CsNaInBi (R3m)

CsNaInBi was derived from CsNaTlBi (R3m) by replacing Tl by In.

Method
Structure relaxed by r2SCAN in the program VASP. Also run on that structure: the hybrid HSE06 (VASP). Relaxed separately: PBEsol (GPAW) and the machine-learned potential PET-OMat-S.

Computing times, on virtual CPUs of a shared Intel Xeon server
Method | k-points | One run
r2SCAN (VASP) | 8×8×8 | not given
r2SCAN (GPAW) | 8×8×8 | 5.9 min on 8 CPUs
PBEsol (GPAW) | 8×8×8 | 3.3 min on 2 CPUs
r2SCAN+D4 (VASP) | 8×8×8 | not given
HSE06 (VASP) | 8×8×8 | not given
HSEsol (VASP) | 3×3×3 | not given
PET-OMat-S | n/a | under 1 s on 1 CPU
One run is the wall time to compute the 4-atom cell from scratch, at fixed geometry with those k-points, plus any analysis of its bands, orbitals and charges, which differs between methods. HSE06 (VASP) takes its exact exchange from every second k-point along each axis. Semilocal runs correct the energies, forces and stresses of HSEsol (VASP) for a coarse k-mesh, and a single run's time leaves them out.

The HSE06 k-mesh misses a band edge, which was reached by a step of 0.11 eV along the r2SCAN bands. Spin-orbit coupling is left out of the properties listed below, though the crystal holds Bi.

Structure
The crystal is trigonal (R3m). Its primitive cell in JSON:
{"lattice_angstrom": [[-5.2501, 0.0, 0.0], [2.6251, -4.5467, 0.0], [2.6251, 1.5156, 7.0559]], "species": ["Na", "Cs", "In", "Bi"], "fractional": [[0.0455, 0.5227, 0.5682], [0.0028, 0.0014, 0.0042], [0.5848, 0.7924, 0.3772], [0.3978, 0.1989, 0.5966]]}

Stability
At 0 K, PET-OMat-S finds no imaginary vibration in a supercell of 32 atoms.

Properties
Property | r2SCAN | HSE06 | PBEsol | PET-OMat-S
Band gap (eV) | 0.59 | 0.71 | 0.39 | n/a
Formation energy (eV/atom) | −0.368 | n/a | −0.239 | −0.259
Volume per atom (Å³) | 42.11 | n/a | 40.38 | 43.97
Bulk modulus (GPa) | n/a | n/a | n/a | 11
Harmonic-mean electron mass (m_e) | 0.352 | n/a | 0.337 | n/a
Harmonic-mean hole mass (m_e) | 0.40 | n/a | 0.36 | n/a

In r2SCAN the gap is indirect; the valence edge is mainly Bi p.